Relaxed structures: Ru3Rh

In Ru3Rh, every Ru atom was replaced by Mo, Ag or Ir. Each began in the structure of Ru3Rh, and the atoms and the lattice relaxed within its symmetry.

Ag3Rh (P-6m2), spin-polarized, relaxed in r2SCAN:
{"group": "P-6m2", "cell": {"a": 2.807, "c": 9.53}, "sites": [["Ag", "1a", 0, 0, 0], ["Ag", "2h", "1/3", "2/3", 0.256], ["Rh", "1b", 0, 0, 0.5]]}

Ir3Rh (P-6m2), relaxed in PBEsol:
{"group": "P-6m2", "cell": {"a": 2.711, "c": 8.78}, "sites": [["Ir", "1a", 0, 0, 0], ["Ir", "2h", "1/3", "2/3", 0.2506], ["Rh", "1b", 0, 0, 0.5]]}

Ag3Rh (P-6m2), held on the lattice of Ru3Rh, spin-polarized, relaxed in PBEsol:
{"group": "P-6m2", "cell": {"a": 2.691, "c": 8.532}, "sites": [["Ag", "1a", 0, 0, 0], ["Ag", "2h", "1/3", "2/3", 0.252], ["Rh", "1b", 0, 0, 0.5]]}
